Relaxed structures: K2NaAsCl6

Hydrostatic pressure was applied to K2NaAsCl6. The atoms and the lattice relaxed at each pressure.

K2NaAsCl6 (Fm-3m), unstable to distortion according to a learned potential, relaxed in r2SCAN (VASP):
{"group": "Fm-3m", "cell": {"a": 10.294}, "sites": [["As", "4b", 0, 0, 0.5], ["Cl", "24e", 0, 0, 0.2592], ["K", "8c", 0.25, 0.25, 0.25], ["Na", "4a", 0, 0, 0]]}

K2NaAsCl6 (Fm-3m), unstable to distortion according to a learned potential, relaxed in PBEsol (GPAW):
{"group": "Fm-3m", "cell": {"a": 10.249}, "sites": [["As", "4b", 0, 0, 0.5], ["Cl", "24e", 0, 0, 0.2595], ["K", "8c", 0.25, 0.25, 0.25], ["Na", "4a", 0, 0, 0]]}

K2NaAsCl6 (Fm-3m), unstable to distortion according to a learned potential, relaxed in r2SCAN+D3(BJ) (GPAW):
{"group": "Fm-3m", "cell": {"a": 10.212}, "sites": [["As", "4b", 0, 0, 0.5], ["Cl", "24e", 0, 0, 0.2583], ["K", "8c", 0.25, 0.25, 0.25], ["Na", "4a", 0, 0, 0]]}

K2NaAsCl6 (Fm-3m), unstable to distortion according to a learned potential, relaxed in PBE (SIESTA):
{"group": "Fm-3m", "cell": {"a": 10.41}, "sites": [["As", "4b", 0, 0, 0.5], ["Cl", "24e", 0, 0, 0.2588], ["K", "8c", 0.25, 0.25, 0.25], ["Na", "4a", 0, 0, 0]]}

K2NaAsCl6 (Fm-3m), at 1 GPa, relaxed in r2SCAN (VASP):
{"group": "Fm-3m", "cell": {"a": 10.165}, "sites": [["As", "4b", 0, 0, 0.5], ["Cl", "24e", 0, 0, 0.2578], ["K", "8c", 0.25, 0.25, 0.25], ["Na", "4a", 0, 0, 0]]}

K2NaAsCl6 (Fm-3m), at 1 GPa, relaxed in PBEsol (GPAW):
{"group": "Fm-3m", "cell": {"a": 10.119}, "sites": [["As", "4b", 0, 0, 0.5], ["Cl", "24e", 0, 0, 0.258], ["K", "8c", 0.25, 0.25, 0.25], ["Na", "4a", 0, 0, 0]]}

K2NaAsCl6 (Fm-3m), at 1 GPa, relaxed in r2SCAN+D3(BJ) (GPAW):
{"group": "Fm-3m", "cell": {"a": 10.096}, "sites": [["As", "4b", 0, 0, 0.5], ["Cl", "24e", 0, 0, 0.2571], ["K", "8c", 0.25, 0.25, 0.25], ["Na", "4a", 0, 0, 0]]}

K2NaAsCl6 (Fm-3m), at 1 GPa, relaxed in PBE (SIESTA):
{"group": "Fm-3m", "cell": {"a": 10.278}, "sites": [["As", "4b", 0, 0, 0.5], ["Cl", "24e", 0, 0, 0.2573], ["K", "8c", 0.25, 0.25, 0.25], ["Na", "4a", 0, 0, 0]]}

K2NaAsCl6 (Fm-3m), at 2 GPa, relaxed in r2SCAN (VASP):
{"group": "Fm-3m", "cell": {"a": 10.059}, "sites": [["As", "4b", 0, 0, 0.5], ["Cl", "24e", 0, 0, 0.2566], ["K", "8c", 0.25, 0.25, 0.25], ["Na", "4a", 0, 0, 0]]}

K2NaAsCl6 (Fm-3m), at 2 GPa, relaxed in PBEsol (GPAW):
{"group": "Fm-3m", "cell": {"a": 10.01}, "sites": [["As", "4b", 0, 0, 0.5], ["Cl", "24e", 0, 0, 0.2568], ["K", "8c", 0.25, 0.25, 0.25], ["Na", "4a", 0, 0, 0]]}

K2NaAsCl6 (Fm-3m), at 2 GPa, relaxed in r2SCAN+D3(BJ) (GPAW):
{"group": "Fm-3m", "cell": {"a": 9.997}, "sites": [["As", "4b", 0, 0, 0.5], ["Cl", "24e", 0, 0, 0.2561], ["K", "8c", 0.25, 0.25, 0.25], ["Na", "4a", 0, 0, 0]]}

K2NaAsCl6 (Fm-3m), at 2 GPa, relaxed in PBE (SIESTA):
{"group": "Fm-3m", "cell": {"a": 10.17}, "sites": [["As", "4b", 0, 0, 0.5], ["Cl", "24e", 0, 0, 0.2562], ["K", "8c", 0.25, 0.25, 0.25], ["Na", "4a", 0, 0, 0]]}

K2NaAsCl6 (Fm-3m), at 4 GPa, relaxed in r2SCAN (VASP):
{"group": "Fm-3m", "cell": {"a": 9.892}, "sites": [["As", "4b", 0, 0, 0.5], ["Cl", "24e", 0, 0, 0.255], ["K", "8c", 0.25, 0.25, 0.25], ["Na", "4a", 0, 0, 0]]}

K2NaAsCl6 (Fm-3m), at 4 GPa, relaxed in PBEsol (GPAW):
{"group": "Fm-3m", "cell": {"a": 9.838}, "sites": [["As", "4b", 0, 0, 0.5], ["Cl", "24e", 0, 0, 0.2551], ["K", "8c", 0.25, 0.25, 0.25], ["Na", "4a", 0, 0, 0]]}

K2NaAsCl6 (Fm-3m), at 4 GPa, relaxed in r2SCAN+D3(BJ) (GPAW):
{"group": "Fm-3m", "cell": {"a": 9.837}, "sites": [["As", "4b", 0, 0, 0.5], ["Cl", "24e", 0, 0, 0.2547], ["K", "8c", 0.25, 0.25, 0.25], ["Na", "4a", 0, 0, 0]]}

K2NaAsCl6 (Fm-3m), at 4 GPa, relaxed in PBE (SIESTA):
{"group": "Fm-3m", "cell": {"a": 9.991}, "sites": [["As", "4b", 0, 0, 0.5], ["Cl", "24e", 0, 0, 0.2545], ["K", "8c", 0.25, 0.25, 0.25], ["Na", "4a", 0, 0, 0]]}
